Crystal record: ZrNbMo4S12 (Cm)

This crystal was modelled from MoS2 (R3m) by replacing 33.3% of the Mo by Nb in an ordered pattern, then replacing 50% of the Nb by Zr in an ordered pattern.

Method
PBE+D3(BJ): plane-wave DFT (VASP), gave the structure
r2SCAN+rVV10: meta-GGA DFT (VASP), relaxed for itself

Computing times, on virtual CPUs of a shared server
Method | k-points | One run
PBE+D3(BJ) (VASP) | 6×4×4 | 3.3 min on 4 CPUs
r2SCAN+rVV10 (VASP) | 6×4×4 | 5.8 min on 16 CPUs
One run is the wall time to compute the 18-atom cell from scratch, at fixed geometry with those k-points, plus any analysis of its bands, orbitals and charges, which differs between methods.

The density of states is a broadened average over interpolated bands, and can be 20% or more from the value at the Fermi level itself. The formation energy's elemental references include the S8 molecule.

Structure
data_ZrNbMo4S12
_symmetry_space_group_name_H-M 'Cm'
_symmetry_Int_Tables_number 8
_cell_length_a 11.82
_cell_length_b 9.768
_cell_length_c 5.622
_cell_angle_alpha 90
_cell_angle_beta 99.31
_cell_angle_gamma 90
loop_
_atom_site_label
_atom_site_fract_x
_atom_site_fract_y
_atom_site_fract_z
S1 0.3671 0.3217 0.7806
S2 0.3673 0.1679 0.2815
S3 0.3676 0 0.791
S4 0.8682 0 0.3153
S5 0.1328 0.1775 0.8717
S6 0.1336 0.3321 0.3728
S7 0.1319 0 0.4031
S8 0.6336 0 0.8811
Zr1 0.9999 0 0.0014
Nb1 0.5006 0 0.4973
Mo1 0.0006 0.3382 0.9992
Mo2 0.0007 0.1729 0.5007

Properties
Method | Formation energy (eV/atom) | Volume per atom (Å³) | Density of states within 0.4 eV of E_F (states/eV per atom)
PBE+D3(BJ) | −1.067 | 17.79 | 0.42
r2SCAN+rVV10 | n/a | 18.78 | 0.39

It has no band gap in PBE+D3(BJ), and the states at the Fermi level are mainly Mo d and S p.